Relaxed structures: Ti5Co6Cu

One point defect at a time was put into Ti5Co6Cu: Ti vacancy (site 1 of 3); Co vacancy (13-fold site); Co vacancy (14-fold site). The perfect cell has 24 atoms. Its lattice was held, and the atoms relaxed.

Ti5Co6Cu (C2/m), relaxed in r2SCAN:
{"group": "C2/m", "cell": {"a": 7.333, "b": 12.042, "c": 4.045, "beta": 123.48}, "sites": [["Co", "4i", 0.2253, 0, 0.7252], ["Co", "8j", 0.2368, 0.1701, 0.2367], ["Cu", "2d", 0, 0.5, 0.5], ["Ti", "2a", 0, 0, 0], ["Ti", "4g", 0, 0.3513, 0], ["Ti", "4h", 0, 0.1743, 0.5]]}

Ti5Co6Cu (C2/m), relaxed in PBEsol:
{"group": "C2/m", "cell": {"a": 7.25, "b": 12.05, "c": 4.043, "beta": 123.89}, "sites": [["Co", "4i", 0.2265, 0, 0.7268], ["Co", "8j", 0.2377, 0.1703, 0.2377], ["Cu", "2d", 0, 0.5, 0.5], ["Ti", "2a", 0, 0, 0], ["Ti", "4g", 0, 0.3502, 0], ["Ti", "4h", 0, 0.1735, 0.5]]}

A neutral Ti vacancy (site 1 of 3) in Ti5Co6Cu (C2/m), 24-atom cell, relaxed in r2SCAN:
{"group": "C2/m", "cell": {"a": 7.333, "b": 12.042, "c": 7.333, "beta": 113.04}, "sites": [["Co", "4i", 0.125, 0, 0.3616], ["Co", "4i", 0.1418, 0.5, 0.8749], ["Co", "8j", 0.1158, 0.3286, 0.3831], ["Co", "8j", 0.1281, 0.1696, 0.8731], ["Cu", "4i", 0.2444, 0.5, 0.2562], ["Ti", "2d", 0, 0.5, 0.5], ["Ti", "4g", 0, 0.3499, 0], ["Ti", "4h", 0, 0.1551, 0.5], ["Ti", "8j", 0.2342, 0.1647, 0.2337]]}

A neutral Ti vacancy (site 1 of 3) in Ti5Co6Cu (C2/m), 24-atom cell, relaxed in PBEsol:
{"group": "C2/m", "cell": {"a": 7.25, "b": 12.05, "c": 7.25, "beta": 112.21}, "sites": [["Co", "4i", 0.1228, 0, 0.3571], ["Co", "4i", 0.146, 0.5, 0.8775], ["Co", "8j", 0.1155, 0.328, 0.3831], ["Co", "8j", 0.127, 0.1685, 0.8743], ["Cu", "4i", 0.2421, 0.5, 0.2577], ["Ti", "2d", 0, 0.5, 0.5], ["Ti", "4g", 0, 0.35, 0], ["Ti", "4h", 0, 0.1538, 0.5], ["Ti", "8j", 0.2367, 0.1662, 0.2358]]}

A neutral Co vacancy (13-fold site) in Ti5Co6Cu (C2/m), 24-atom cell, relaxed in r2SCAN:
23
Lattice="-2.0226 -3.0581 -6.0209 2.0226 3.0581 -6.0209 4.0452 -6.1162 0" pbc="T T T"
Ti 2.045 -2.977 -10.335
Co 4.036 -4.685 -10.054
Co -0.029 -1.484 -9.937
Co 2.052 -4.443 -8.162
Ti 0.013 -3.064 -8.104
Ti 4.035 -3.03 -8.104
Co 2.034 -1.565 -8.027
Ti 4.015 -6.111 -7.857
Cu 2.059 -6.086 -6.021
Co 4.041 -4.456 -6.021
Ti 1.935 -3.208 -6.021
Co -0.006 -1.687 -6.021
Co 4.054 -1.677 -6.021
Cu 1.984 0.004 -6.021
Ti 2.12 2.874 -6.021
Ti 4.015 -6.111 -4.185
Co 2.034 -1.565 -4.015
Co 2.052 -4.443 -3.879
Ti 0.013 -3.064 -3.938
Ti 4.035 -3.03 -3.938
Co -0.029 -1.484 -2.105
Co 4.036 -4.685 -1.988
Ti 2.045 -2.977 -1.707

A neutral Co vacancy (13-fold site) in Ti5Co6Cu (C2/m), 24-atom cell, relaxed in PBEsol:
23
Lattice="-2.0214 -3.0089 -6.025 2.0214 3.0089 -6.025 4.0429 -6.0178 0" pbc="T T T"
Ti 2.041 -2.925 -10.344
Co 4.031 -4.6 -10.058
Co -0.026 -1.461 -9.938
Co 2.044 -4.387 -8.172
Ti 0.015 -3.011 -8.112
Ti 4.03 -2.984 -8.098
Co 2.033 -1.541 -8.026
Ti 4.016 -6.011 -7.861
Cu 2.056 -5.985 -6.025
Co 4.044 -4.378 -6.025
Ti 1.931 -3.166 -6.025
Co -0.007 -1.661 -6.025
Co 4.055 -1.644 -6.025
Cu 1.987 0.007 -6.025
Ti 2.123 2.826 -6.025
Ti 4.016 -6.011 -4.189
Ti 4.03 -2.984 -3.952
Co 2.033 -1.541 -4.024
Co 2.044 -4.387 -3.878
Ti 0.015 -3.011 -3.938
Co -0.026 -1.461 -2.112
Co 4.031 -4.6 -1.992
Ti 2.041 -2.925 -1.706

A neutral Co vacancy (14-fold site) in Ti5Co6Cu (C2/m), 24-atom cell, relaxed in r2SCAN:
23
Lattice="-2.0226 -3.0581 -6.0209 2.0226 3.0581 -6.0209 4.0452 -6.1162 0" pbc="T T T"
Ti 2.066 -3.079 -10.279
Co -0.001 -1.514 -10.029
Ti 4.048 -3.156 -8.161
Ti -0.003 -3.058 -8.112
Co 2.031 -1.642 -8.108
Co 1.997 -4.539 -8.049
Ti 0.024 -0.004 -7.812
Co 0.071 -1.671 -6.063
Co 3.974 -1.717 -6.088
Ti 2.021 -9 -5.961
Cu 2.02 -6.107 -6.03
Co -0.043 -4.423 -5.991
Co 4.09 -4.445 -5.997
Ti 2.024 -3.117 -6.006
Cu 2.031 -0.023 -6.024
Ti 3.999 -6.133 -4.241
Co 2.015 -1.612 -3.977
Co 2.029 -4.472 -3.944
Ti -0.071 -3.005 -3.899
Ti 4.121 -3.003 -3.919
Co 4.036 -4.642 -2.046
Co 0.019 -1.419 -1.972
Ti 1.999 -3.066 -1.801

A neutral Co vacancy (14-fold site) in Ti5Co6Cu (C2/m), 24-atom cell, relaxed in PBEsol:
23
Lattice="-2.0214 -3.0089 -6.025 2.0214 3.0089 -6.025 4.0429 -6.0178 0" pbc="T T T"
Ti 2.063 -3.029 -10.273
Co 0.001 -1.498 -10.034
Ti 4.045 -3.1 -8.16
Co 1.996 -4.464 -8.061
Ti -0.004 -3.007 -8.112
Co 2.03 -1.606 -8.11
Ti 0.016 -0.004 -7.834
Co 3.976 -1.686 -6.097
Co 0.071 -1.634 -6.069
Ti 2.021 -8.856 -5.967
Cu 2.019 -6.01 -6.027
Co -0.045 -4.357 -5.994
Co 4.094 -4.385 -5.999
Ti 2.024 -3.068 -6.007
Cu 2.032 -0.026 -6.031
Ti 3.996 -6.034 -4.229
Co 2.012 -1.579 -3.975
Co 2.023 -4.398 -3.944
Ti -0.067 -2.958 -3.909
Ti 4.114 -2.959 -3.93
Co 4.033 -4.568 -2.056
Co 0.017 -1.404 -1.969
Ti 2.005 -3.014 -1.814
